Computed properties of Lu6TaNbO14 (C2/m)

Lu6TaNbO14 was modelled from La3NbO7 (Cmcm) by replacing La by Lu, then replacing 50% of the Nb by Ta in an ordered pattern.

Method
VASP relaxed the cell in PBE, with PBE PAW potentials (O, Nb_sv, Lu_3, Ta_pv), a 520 eV cutoff, Gaussian smearing of 0.02 eV. That geometry also served for the hybrid HSE06@PBE (GPAW). A copy was also relaxed with the machine-learned potential MACE-MPA-0.

Computing times, on virtual CPUs of a shared server
Method | k-points | One run
PBE (VASP) | 4×4×3 | not given
mBJ (VASP) | 4×4×3 | not given
HSE06@PBE (GPAW) | 2×2×2 | 5.3 min on 8 CPUs
MACE-MPA-0 | n/a | under 1 s on 1 CPU
One run is the wall time to compute the 22-atom cell from scratch, at fixed geometry with those k-points, plus any analysis of its bands, orbitals and charges, which differs between methods.

A machine-learned potential finds that this structure, once disturbed, distorts and gains at least 10 meV per atom. PBE (VASP): With the Lu_3 pseudopotential, Lu's bonds to O and F come out up to about 1% shorter than in all-electron runs with the same functional, and volumes up to 4% smaller.

Structure
The crystal is monoclinic, C2/m (No. 12), with a = 7.238 Å, b = 10.376 Å, c = 7.371 Å, β = 90.0°. Its sites are O 4i (0.412, 0, 0.250), 8j (0.021, 0.1334, 0.250), 8j (0.196, 0.3688, 0.037), 8j (0.305, 0.1309, 0.537); Ta 2b (0, 1/2, 0); Nb 2d (0, 1/2, 1/2); Lu 8j (0.283, 0.2310, 0.250), 2c (0, 0, 1/2), 2a (0, 0, 0). Ta has 6 O at 1.95 to 1.99 Å; Nb has 6 O at 1.95 to 1.98 Å.

Properties
Method | Band gap (eV) | Formation energy (eV/atom) | Volume per atom (Å³) | Harmonic-mean hole mass (m_e)
PBE | 3.06 | −3.406 | 12.58 | 2.16
HSE06@PBE | 5.05 | n/a | n/a | n/a
MACE-MPA-0 | n/a | −3.535 | 12.69 | n/a

In PBE the gap is indirect; the valence edge is mainly O p; the conduction edge is mainly Nb d and Ta d. Local-orbital RPBE in the program SIESTA disagrees on the harmonic-mean hole mass, giving 2.92 m_e.

Stability
At 0 K, MACE-MPA-0 finds it unstable, with imaginary vibration at the zone centre (down to 100i cm⁻¹).